Relaxed structures: Na2CO3

A uniaxial stress strained Na2CO3 along [001]. Positive strain is tensile. The atoms and the rest of the lattice relaxed, so that the only stress is the imposed one.

Na2CO3 (C2/m), relaxed in PBE+D3 (SIESTA):
{"group": "C2/m", "cell": {"a": 8.867, "b": 5.329, "c": 6.03, "beta": 103.45}, "sites": [["C", "4i", 0.1631, 0.5, 0.2488], ["Na", "2a", 0, 0, 0], ["Na", "2c", 0, 0, 0.5], ["Na", "4i", 0.1687, 0.5, 0.7409], ["O", "4i", 0.2127, 0, 0.8326], ["O", "8j", 0.1006, 0.288, 0.2909]]}

Na2CO3 (C2/m), +1% uniaxial strain along [001], relaxed in PBEsol (VASP):
{"group": "C2/m", "cell": {"a": 8.832, "b": 5.282, "c": 6.074, "beta": 102.83}, "sites": [["C", "4i", 0.1638, 0.5, 0.2492], ["Na", "2a", 0, 0, 0], ["Na", "2c", 0, 0, 0.5], ["Na", "4i", 0.1695, 0.5, 0.7441], ["O", "4i", 0.2116, 0, 0.8301], ["O", "8j", 0.1012, 0.2879, 0.2897]]}

Na2CO3 (C2/m), +1% uniaxial strain along [001], relaxed in PBE+D3 (SIESTA):
{"group": "C2/m", "cell": {"a": 8.847, "b": 5.319, "c": 6.091, "beta": 103.4}, "sites": [["C", "4i", 0.1629, 0.5, 0.2486], ["Na", "2a", 0, 0, 0], ["Na", "2c", 0, 0, 0.5], ["Na", "4i", 0.169, 0.5, 0.742], ["O", "4i", 0.2127, 0, 0.8325], ["O", "8j", 0.1003, 0.2875, 0.2905]]}

Na2CO3 (C2/m), +2% uniaxial strain along [001], relaxed in PBEsol (VASP):
{"group": "C2/m", "cell": {"a": 8.814, "b": 5.272, "c": 6.134, "beta": 102.74}, "sites": [["C", "4i", 0.1636, 0.5, 0.2489], ["Na", "2a", 0, 0, 0], ["Na", "2c", 0, 0, 0.5], ["Na", "4i", 0.1698, 0.5, 0.7459], ["O", "4i", 0.2115, 0, 0.8298], ["O", "8j", 0.1008, 0.2874, 0.289]]}

Na2CO3 (C2/m), +2% uniaxial strain along [001], relaxed in PBE+D3 (SIESTA):
{"group": "C2/m", "cell": {"a": 8.826, "b": 5.311, "c": 6.151, "beta": 103.41}, "sites": [["C", "4i", 0.1627, 0.5, 0.2486], ["Na", "2a", 0, 0, 0], ["Na", "2c", 0, 0, 0.5], ["Na", "4i", 0.1691, 0.5, 0.7422], ["O", "4i", 0.2129, 0, 0.8324], ["O", "8j", 0.1001, 0.2871, 0.2904]]}

Na2CO3 (C2/m), +3% uniaxial strain along [001], relaxed in PBEsol (VASP):
{"group": "C2/m", "cell": {"a": 8.797, "b": 5.262, "c": 6.194, "beta": 102.64}, "sites": [["C", "4i", 0.1634, 0.5, 0.2486], ["Na", "2a", 0, 0, 0], ["Na", "2c", 0, 0, 0.5], ["Na", "4i", 0.1702, 0.5, 0.7477], ["O", "4i", 0.2113, 0, 0.8295], ["O", "8j", 0.1005, 0.287, 0.2881]]}

Na2CO3 (C2/m), +3% uniaxial strain along [001], relaxed in PBE+D3 (SIESTA):
{"group": "C2/m", "cell": {"a": 8.805, "b": 5.302, "c": 6.21, "beta": 103.39}, "sites": [["C", "4i", 0.1625, 0.5, 0.2485], ["Na", "2a", 0, 0, 0], ["Na", "2c", 0, 0, 0.5], ["Na", "4i", 0.1693, 0.5, 0.7429], ["O", "4i", 0.213, 0, 0.8323], ["O", "8j", 0.0999, 0.2867, 0.2901]]}

Na2CO3 (C2/m), +3% uniaxial strain along [001], other dimensions held, relaxed in PBEsol (VASP):
{"group": "C2/m", "cell": {"a": 8.864, "b": 5.292, "c": 6.194, "beta": 103.29}, "sites": [["C", "4i", 0.1628, 0.5, 0.2486], ["Na", "2a", 0, 0, 0], ["Na", "2c", 0, 0, 0.5], ["Na", "4i", 0.1701, 0.5, 0.7477], ["O", "4i", 0.213, 0, 0.8285], ["O", "8j", 0.1003, 0.288, 0.2878]]}

Na2CO3 (C2/m), +3% uniaxial strain along [001], other dimensions held, relaxed in PBE+D3 (SIESTA):
{"group": "C2/m", "cell": {"a": 8.881, "b": 5.33, "c": 6.211, "beta": 103.82}, "sites": [["C", "4i", 0.1621, 0.5, 0.2486], ["Na", "2a", 0, 0, 0], ["Na", "2c", 0, 0, 0.5], ["Na", "4i", 0.1694, 0.5, 0.7432], ["O", "4i", 0.2141, 0, 0.8307], ["O", "8j", 0.0998, 0.2877, 0.2894]]}
